Computed properties of SrCd2YTe4 (Imma)

This crystal was derived from SrCa2YTe4 (P2/m) by replacing Ca by Cd, then rearranging the Cd and Y atoms into a pattern of space group Imma.

Method
The geometry is from r2SCAN (our DFT code, 500 eV cutoff) under symmetry constraints. Single-point runs followed with the hybrid HSE06 (our DFT code). Values from PBEsol (our DFT code) and the machine-learned potential MACE-MPA-0 follow a separate relaxation.

Computing times, on virtual CPUs of a shared AMD EPYC server
Method | k-points | One run
r2SCAN (our DFT code) | 5×5×5 | 1.7 min on 2 CPUs
r2SCAN (VASP) | 5×5×5 | not given
PBEsol (our DFT code) | 5×5×5 | 66 s on 2 CPUs
r2SCAN+D3(BJ)-ATM+SOC (our DFT code) | 5×5×5 | 83 s on 8 CPUs
r2SCAN-L (VASP) | 5×5×5 | not given
HSE06 (our DFT code) | 5×5×5 | 66 s on 16 CPUs
MACE-MPA-0 | n/a | under 1 s on 1 CPU
One run is the wall time to compute the 16-atom cell from scratch, at fixed geometry with those k-points, plus any analysis of its bands, orbitals and charges, which differs between methods.

HSE06 tends to make a metal's bands too wide and its moments too large, so a GGA is often nearer to measurement. The density of states is a broadened average over interpolated bands, and can be 20% or more from the value at the Fermi level itself.

Structure
data_SrCd2YTe4
_symmetry_space_group_name_H-M 'Imma'
_symmetry_Int_Tables_number 74
_cell_length_a 8.923
_cell_length_b 12.562
_cell_length_c 8.944
_cell_angle_alpha 90
_cell_angle_beta 90
_cell_angle_gamma 90
loop_
_atom_site_label
_atom_site_fract_x
_atom_site_fract_y
_atom_site_fract_z
Cd1 0 0 0.5
Y1 0 0 0
Cd2 0.25 0.25 0.25
Sr1 0.25 0.25 0.75
Te1 0.25 0.0084 0.25
Te2 0 0.25 0.4779
Te3 0 0.25 0.0122

Properties
Method | Formation energy (eV/atom) | Volume per atom (Å³) | Bulk modulus (GPa) | Density of states within 0.4 eV of E_F (states/eV per atom)
r2SCAN | −1.077 | 31.33 | n/a | 0.42
HSE06 | n/a | n/a | n/a | 0.37
PBEsol | −0.877 | 30.00 | n/a | 0.40
MACE-MPA-0 | −0.934 | 32.03 | 39 | n/a

It has no band gap in r2SCAN, and the states at the Fermi level are mainly Y d and Cd s. It has none in HSE06 either.

Stability
At 0 K, PBEsol finds no imaginary vibration at the zone centre. In r2SCAN another ordering, of space group Cmmm, lies 63 meV/atom lower.